Relaxed structures: BeHg3Te4

In BeHg3Te4, one Te atom in 16 (next to 1 Be and 3 Hg) was replaced by Br, I or Bi. All runs used one cell of 32 atoms, in which the atoms and the lattice relaxed.

BeHg3Te4 (Amm2), relaxed in vdW-DF2 (VASP):
{"group": "Amm2", "cell": {"a": 4.653, "b": 9.35, "c": 13.343}, "sites": [["Be", "2b", 0.5, 0, 0.0041], ["Hg", "2b", 0.5, 0, 0.5022], ["Hg", "4d", 0, 0.2408, 0.7502], ["Te", "2a", 0, 0, 0.3727], ["Te", "2a", 0, 0, 0.8985], ["Te", "4e", 0.5, 0.2238, 0.111]]}

BeHg3Te4 (Amm2), relaxed in HSE06 (our DFT code):
{"group": "Amm2", "cell": {"a": 4.465, "b": 8.945, "c": 12.737}, "sites": [["Be", "2b", 0.5, 0, 0.0008], ["Hg", "2b", 0.5, 0, 0.5037], ["Hg", "4d", 0, 0.2441, 0.7499], ["Te", "2a", 0, 0, 0.3747], ["Te", "2a", 0, 0, 0.8938], ["Te", "4e", 0.5, 0.2275, 0.1136]]}

Br substituting for Te (next to 1 Be and 3 Hg) in BeHg3Te4 (Amm2), 1 in 16, relaxed in r2SCAN (our DFT code):
32
Lattice="0 -9.0853 0.0684 8.9043 -4.5913 6.4601 -8.9043 4.494 6.3917" pbc="T T T"
Hg -0.077 -2.197 3.214
Hg -4.388 -6.765 3.26
Hg 0.047 -6.609 3.316
Hg 4.405 -6.609 3.316
Hg -4.127 -2.45 3.435
Te -4.557 -0.033 4.754
Te -0.082 -8.984 4.896
Te 4.534 -8.984 4.896
Te -0.033 -4.431 5.086
Te 4.485 -4.431 5.086
Te -4.452 -4.659 5.183
Hg 2.226 -9.652 6.184
Hg -2.358 -0.202 6.45
Hg 6.81 -9.287 6.518
Be -6.678 -4.638 6.539
Be -2.199 -4.602 6.48
Be 2.226 -4.591 6.48
Be 6.651 -4.602 6.48
Hg -6.678 -0.088 6.604
Br 2.226 -6.409 7.584
Te -2.196 -6.718 7.837
Te 6.649 -6.718 7.837
Te -6.678 -2.564 7.94
Te -2.277 -2.576 7.929
Te -6.678 2.423 7.914
Te 6.729 -11.661 7.998
Te 2.226 -2.587 7.958
Hg -4.375 -6.788 9.674
Hg -0.064 -2.271 9.652
Hg -0.325 -7.042 9.895
Te 0.105 -4.625 11.214
Te 0 -0.165 11.575

Br substituting for Te (next to 1 Be and 3 Hg) in BeHg3Te4 (Amm2), 1 in 16, relaxed in PBEsol (our DFT code):
32
Lattice="0 -9.0014 0.0573 8.8224 -4.5417 6.3772 -8.8224 4.4597 6.3199" pbc="T T T"
Hg -4.356 -6.689 3.2
Hg -0.054 -2.175 3.19
Hg 0.035 -6.56 3.263
Hg 4.376 -6.56 3.263
Hg -4.093 -2.386 3.38
Te -4.524 -0.009 4.703
Te -0.087 -8.893 4.836
Te 4.498 -8.893 4.836
Te -0.021 -4.396 5.025
Te 4.432 -4.396 5.025
Te -4.41 -4.597 5.095
Hg 2.206 -9.519 6.131
Hg 6.751 -9.189 6.439
Be -6.617 -4.586 6.426
Be -2.18 -4.558 6.382
Be 2.206 -4.565 6.387
Be 6.591 -4.558 6.382
Hg -2.34 -0.188 6.382
Hg -6.617 -0.098 6.543
Br 2.206 -6.369 7.526
Te -2.197 -6.651 7.736
Te 6.608 -6.651 7.736
Te -6.617 -2.553 7.846
Te -2.255 -2.555 7.826
Te -6.617 2.407 7.808
Te 6.666 -11.557 7.884
Te 2.206 -2.574 7.855
Hg -0.055 -2.23 9.52
Hg -4.358 -6.717 9.568
Hg -0.318 -6.927 9.757
Te 0.113 -4.55 11.08
Te -0.002 -0.137 11.415

Br substituting for Te (next to 1 Be and 3 Hg) in BeHg3Te4 (Amm2), 1 in 16, relaxed in HSE06 (our DFT code):
32
Lattice="0 -9.0654 0.0741 8.9068 -4.5854 6.4658 -8.9068 4.4801 6.3917" pbc="T T T"
Hg -0.047 -2.243 3.208
Hg -4.398 -6.782 3.253
Hg 0.033 -6.654 3.315
Hg 4.42 -6.654 3.315
Hg -4.101 -2.441 3.489
Te -4.527 -0.027 4.781
Te -0.076 -9.004 4.884
Te 4.529 -9.004 4.884
Te -0.028 -4.452 5.079
Te 4.482 -4.452 5.079
Te -4.446 -4.665 5.183
Hg 2.227 -9.595 6.205
Be -6.68 -4.616 6.541
Be -2.19 -4.582 6.485
Be 2.227 -4.57 6.466
Be 6.643 -4.582 6.485
Hg -2.319 -0.141 6.477
Hg 6.772 -9.207 6.551
Hg -6.68 -0.096 6.566
Br 2.227 -6.366 7.591
Te -2.191 -6.68 7.879
Te 6.644 -6.68 7.879
Te -6.68 -2.548 7.933
Te -2.266 -2.549 7.918
Te -6.68 2.412 7.889
Te 6.719 -11.614 7.992
Te 2.227 -2.57 7.951
Hg -0.055 -2.302 9.644
Hg -4.407 -6.828 9.674
Hg -0.352 -7.027 9.955
Te 0.074 -4.612 11.246
Te -0.008 -0.185 11.575

I substituting for Te (next to 1 Be and 3 Hg) in BeHg3Te4 (Amm2), 1 in 16, relaxed in r2SCAN (our DFT code):
32
Lattice="0 -9.096 0.0387 8.9227 -4.5757 6.4496 -8.9227 4.5203 6.4109" pbc="T T T"
Hg -4.392 -6.739 3.222
Hg -0.037 -2.203 3.19
Hg 0.051 -6.629 3.294
Hg 4.41 -6.629 3.294
Hg -4.113 -2.376 3.457
Te -0.082 -9.01 4.848
Te 4.544 -9.01 4.848
Te -4.536 0.022 4.785
Te -4.45 -4.624 5.142
Te -0.012 -4.438 5.07
Te 4.473 -4.438 5.07
Hg 2.231 -9.603 6.174
Be 2.231 -4.522 6.422
Hg 6.789 -9.256 6.519
Be -6.692 -4.615 6.501
Be -2.2 -4.588 6.471
Be 6.662 -4.588 6.471
Hg -2.328 -0.16 6.48
Hg -6.692 -0.107 6.582
I 2.231 -6.564 7.741
Te -2.213 -6.696 7.834
Te 6.675 -6.696 7.834
Te -6.692 -2.565 7.927
Te -2.285 -2.562 7.918
Te 2.231 -2.568 7.945
Te -6.692 2.434 7.875
Te 6.746 -11.658 7.957
Hg -4.425 -6.779 9.64
Hg -0.069 -2.219 9.633
Hg -0.348 -6.952 9.907
Te 0.074 -4.553 11.234
Te -0.011 -0.104 11.553

I substituting for Te (next to 1 Be and 3 Hg) in BeHg3Te4 (Amm2), 1 in 16, relaxed in PBEsol (our DFT code):
32
Lattice="0 -8.9747 0.0548 8.8548 -4.5264 6.3853 -8.8548 4.4483 6.3305" pbc="T T T"
Hg -4.37 -6.673 3.212
Hg 0.035 -6.577 3.249
Hg 4.392 -6.577 3.249
Hg -0.03 -2.212 3.185
Hg -4.162 -2.387 3.345
Te -4.51 -0.013 4.717
Te -0.081 -8.899 4.821
Te 4.508 -8.899 4.821
Te -0.009 -4.409 5.034
Te 4.436 -4.409 5.034
Te -4.422 -4.569 5.105
Hg 2.214 -9.42 6.173
Be 2.214 -4.471 6.342
Hg 6.75 -9.113 6.45
Be -6.641 -4.554 6.429
Be -2.19 -4.531 6.4
Be 6.618 -4.531 6.4
Hg -2.323 -0.138 6.395
Hg -6.641 -0.074 6.502
I 2.214 -6.509 7.689
Te -2.217 -6.604 7.771
Te 6.645 -6.604 7.771
Te -6.641 -2.518 7.841
Te -2.254 -2.518 7.832
Te -6.641 2.41 7.809
Te 6.681 -11.493 7.887
Te 2.214 -2.543 7.87
Hg -0.058 -2.224 9.543
Hg -4.397 -6.738 9.57
Hg -0.266 -6.913 9.731
Te 0.083 -4.54 11.103
Te -0.006 -0.121 11.436

I substituting for Te (next to 1 Be and 3 Hg) in BeHg3Te4 (Amm2), 1 in 16, relaxed in HSE06 (our DFT code):
32
Lattice="0 -9.0553 0.0486 8.9272 -4.5622 6.4553 -8.9272 4.4931 6.4067" pbc="T T T"
Hg -4.406 -6.744 3.226
Hg -0.021 -2.246 3.201
Hg 0.038 -6.649 3.282
Hg 4.426 -6.649 3.282
Hg -4.134 -2.396 3.462
Te -0.074 -8.999 4.847
Te 4.538 -8.999 4.847
Te -4.519 0.004 4.79
Te -0.008 -4.455 5.077
Te 4.472 -4.455 5.077
Te -4.449 -4.624 5.157
Hg 2.232 -9.505 6.211
Be 2.232 -4.496 6.416
Hg 6.769 -9.164 6.53
Be -6.695 -4.586 6.513
Be -2.198 -4.56 6.481
Be 6.661 -4.56 6.481
Hg -6.695 -0.083 6.542
Hg -2.306 -0.109 6.482
I 2.232 -6.518 7.762
Te -2.215 -6.649 7.873
Te 6.679 -6.649 7.873
Te -6.695 -2.53 7.917
Te -2.271 -2.525 7.909
Te 2.232 -2.543 7.94
Te -6.695 2.425 7.878
Te 6.734 -11.581 7.958
Hg -0.058 -2.251 9.633
Hg -4.442 -6.809 9.656
Hg -0.33 -6.958 9.917
Te 0.055 -4.559 11.245
Te -0.015 -0.131 11.563

Bi substituting for Te (next to 1 Be and 3 Hg) in BeHg3Te4 (Amm2), 1 in 16, relaxed in r2SCAN (our DFT code):
32
Lattice="0 -8.9315 0.06 8.9335 -4.5083 6.4478 -8.9335 4.4232 6.3878" pbc="T T T"
Hg 0.02 -6.667 3.22
Hg -0.062 -2.283 3.164
Hg -4.372 -6.755 3.324
Te -4.413 -0.131 4.82
Te 0.038 -8.936 4.876
Te 4.428 -8.936 4.876
Te -0.01 -4.442 5.04
Te 4.477 -4.442 5.04
Te -4.459 -4.553 5.147
Be 2.233 -4.38 6.265
Hg -6.7 0.039 6.373
Hg 6.661 -8.823 6.545
Be -6.7 -4.528 6.5
Be -2.24 -4.474 6.491
Be 6.707 -4.474 6.491
Hg -2.194 0.109 6.486
Hg 2.233 -9.201 6.621
Bi 2.233 -6.568 7.725
Te -6.7 -2.438 7.849
Te 6.7 -11.332 7.933
Te -2.233 -2.401 7.873
Te -6.7 2.393 7.893
Te -2.143 -6.448 7.986
Te 6.61 -6.448 7.986
Te 2.233 -2.624 8.003
Hg -4.405 -6.791 9.611
Hg -4.486 -2.244 9.608
Hg 0.296 -6.99 9.675
Hg 4.171 -6.99 9.675
Hg -0.094 -2.332 9.712
Te -0.054 -4.639 11.268
Te -0.007 -0.13 11.535

Bi substituting for Te (next to 1 Be and 3 Hg) in BeHg3Te4 (Amm2), 1 in 16, relaxed in PBEsol (our DFT code):
32
Lattice="0 -8.8895 0.049 8.8174 -4.4798 6.3707 -8.8174 4.4097 6.3217" pbc="T T T"
Hg -0.055 -2.289 3.135
Hg -4.368 -6.699 3.248
Hg 0.005 -6.644 3.186
Te 0.041 -8.909 4.788
Te 4.368 -8.909 4.788
Te -4.358 -0.094 4.756
Te -0.012 -4.434 4.984
Te 4.42 -4.434 4.984
Te -4.397 -4.538 5.089
Be 2.204 -4.351 6.233
Hg -6.613 0.009 6.324
Be -6.613 -4.505 6.413
Be -2.187 -4.46 6.398
Be 6.596 -4.46 6.398
Hg -2.156 0.072 6.405
Hg 6.565 -8.818 6.454
Hg 2.204 -8.989 6.55
Bi 2.204 -6.454 7.709
Te 6.606 -11.291 7.826
Te 2.204 -2.508 7.85
Te -6.613 -2.432 7.765
Te -2.198 -2.402 7.777
Te -6.613 2.373 7.797
Te -2.107 -6.444 7.878
Te 6.516 -6.444 7.878
Hg -4.413 -2.234 9.508
Hg -4.353 2.12 9.457
Hg 0.212 -6.928 9.596
Hg 4.197 -6.928 9.596
Hg -0.041 -2.289 9.57
Te -0.05 -4.574 11.127
Te -0.011 -0.128 11.411

Bi substituting for Te (next to 1 Be and 3 Hg) in BeHg3Te4 (Amm2), 1 in 16, relaxed in HSE06 (our DFT code):
32
Lattice="0 -8.9247 0.0405 8.8991 -4.491 6.4339 -8.8991 4.4337 6.3933" pbc="T T T"
Hg 0.008 -6.671 3.219
Hg -0.05 -2.275 3.165
Hg -4.403 -6.712 3.287
Te 0.031 -8.938 4.849
Te 4.419 -8.938 4.849
Te -4.411 -0.076 4.825
Te -0.009 -4.442 5.024
Te 4.459 -4.442 5.024
Te -4.44 -4.521 5.115
Be 2.225 -4.389 6.282
Hg -6.674 0.014 6.416
Hg 6.637 -8.875 6.522
Be -6.674 -4.508 6.469
Be -2.218 -4.476 6.459
Be 6.668 -4.476 6.459
Hg -2.187 0.05 6.481
Hg 2.225 -9.069 6.595
Bi 2.225 -6.496 7.781
Te 6.668 -11.348 7.913
Te -2.153 -6.471 7.934
Te 6.602 -6.471 7.934
Te 2.225 -2.549 7.943
Te -6.674 -2.44 7.858
Te -2.218 -2.423 7.872
Te -6.674 2.405 7.879
Hg -4.458 -2.237 9.612
Hg -4.399 2.159 9.558
Hg 0.203 -6.893 9.667
Hg 4.247 -6.893 9.667
Hg -0.046 -2.279 9.68
Te -0.038 -4.567 11.259
Te -0.01 -0.088 11.509
